Crystal record: FeIr2Se4 (Fd-3m)

This crystal was modelled from CuIr2Se4 (Fd-3m; itself made from CuIr2S4 by substitution) by replacing Cu by Fe.

Structure relaxed by PBE in our DFT code. Relaxed separately: the machine-learned potential PET-OMat-S and r2SCAN+rVV10 (our DFT code).

Computing times, on virtual CPUs of a shared Intel Xeon (Granite Rapids) server
Method | k-points | One run
PBE (our DFT code) | 5×5×5 | 2.2 min on 2 CPUs
r2SCAN+rVV10 (our DFT code) | 5×5×5 | 2 min on 4 CPUs
HSEsol (our DFT code) | 3×3×3 | 4.7 min on 4 CPUs
PET-OMat-S | n/a | under 1 s on 1 CPU
One run is the wall time to compute the 14-atom cell from scratch, at fixed geometry with those k-points, plus any analysis of its bands, orbitals and charges, which differs between methods.

The density of states is a broadened average over interpolated bands, and can be 20% or more from the value at the Fermi level itself. Bulk FeIr2Se4 was computed with parallel spins. At its relaxed geometry under PBE, the lower of two antiparallel starts ends about 85 meV per magnetic atom lower, so the moment, gap and stability given are not the ground state's.

The crystal is cubic (Fd-3m). Its primitive cell in POSCAR format:
FeIr2Se4
1.0
0 5.2348 5.2348
5.2348 0 5.2348
5.2348 5.2348 0
Fe Se Ir
2 8 4
Direct
0.75 0.75 0.75
0.5 0.5 0.5
0.8858 0.3426 0.8858
0.3642 0.3642 0.9074
0.3642 0.3642 0.3642
0.9074 0.3642 0.3642
0.8858 0.8858 0.8858
0.3426 0.8858 0.8858
0.3642 0.9074 0.3642
0.8858 0.8858 0.3426
0.125 0.125 0.625
0.125 0.625 0.125
0.625 0.125 0.125
0.125 0.125 0.125

Property | PBE | PET-OMat-S | r2SCAN+rVV10
Formation energy (eV/atom) | −0.184 | −0.173 | −0.292
Spin moment per atom (μB) | 0.52 | n/a | 0.56
Volume per atom (Å³) | 20.49 | 20.46 | 20.09
Density of states within 0.4 eV of E_F (states/eV per atom) | 0.63 | n/a | 0.47

It has no band gap in PBE. LDA in the program Quantum ESPRESSO disagrees on the spin moment per atom, giving 0.00 μB.

At 0 K, PBE finds no imaginary vibration at the zone centre, though PET-OMat-S finds it unstable, with imaginary vibration at the zone centre (down to 290i cm⁻¹).